Computed properties of ZrOsGa (P-62m)

ZrOsGa was built from ZrOsGe (P-62m) by replacing Ge by Ga.

r2SCAN: meta-GGA DFT (our DFT code), gave the structure
HSE06: hybrid DFT (our DFT code), relaxed for itself
PBEsol: plane-wave DFT (our DFT code), relaxed for itself

Computing times, on virtual CPUs of a shared Intel Xeon server
Method | k-points | One run
r2SCAN (our DFT code) | 6×6×8 | 1.9 min on 1 CPU
r2SCAN (VASP) | 6×6×8 | not given
PBEsol (our DFT code) | 6×6×8 | 65 s on 1 CPU
r2SCAN+SOC (our DFT code) | 6×6×8 | 2.4 min on 2 CPUs
HISS (our DFT code) | 6×6×8 | 92 s on 8 CPUs
HSE06 (our DFT code) | 6×6×8 | 86 s on 8 CPUs
One run is the wall time to compute the 9-atom cell from scratch, at fixed geometry with those k-points, plus any analysis of its bands, orbitals and charges, which differs between methods.

The resistivity is only the part that phonons cause in a perfect, ordered crystal, by the Boltzmann equation with harmonic phonons and no thermal expansion. In tests, half of 74 compounds measured 1.1 to 2 times r2SCAN's value, or 1.2 to 2.1 times PBEsol's, in part from their defects. A quarter measured more, carbides often several times as much, and a few about a third less than was computed. Spin-orbit coupling is left out, and can matter with Os: in tests with Ta, W, Re, Ir and Pt, leaving it out put the resistivity 4 to 36% low. The mean over directions is the inverse of the mean conductivity, and is near a polycrystal's value. HSE06 tends to make a metal's bands too wide and its moments too large, so a GGA is often nearer to measurement.

The crystal is hexagonal (P-62m). Its primitive cell in POSCAR format:
ZrOsGa
1.0
7.0772 0 0
-3.5386 6.1291 0
0 0 3.4149
Ga Zr Os
3 3 3
Direct
0 0 0
0.3333 0.6667 0.5
0.6667 0.3333 0.5
0.4033 0 0
0.5967 0.5967 0
0 0.4033 0
0.741 0 0.5
0.259 0.259 0.5
0 0.741 0.5

At 0 K, PBEsol finds no imaginary vibration in a supercell of 144 atoms.

Property | Method and value
Formation energy (eV/atom) | r2SCAN gives −0.622, HSE06 gives −0.672, PBEsol gives −0.552
Volume per atom (Å³) | r2SCAN gives 16.46, HSE06 gives 16.34, PBEsol gives 16.16
Resistivity from phonons at 300 K (mean over directions), in μΩ cm | PBEsol gives 72.5
Bulk modulus (GPa) | PBEsol gives 205

It has no band gap in r2SCAN, and the states at the Fermi level are mainly Zr d and Os d. It has none in HISS or HSE06 either.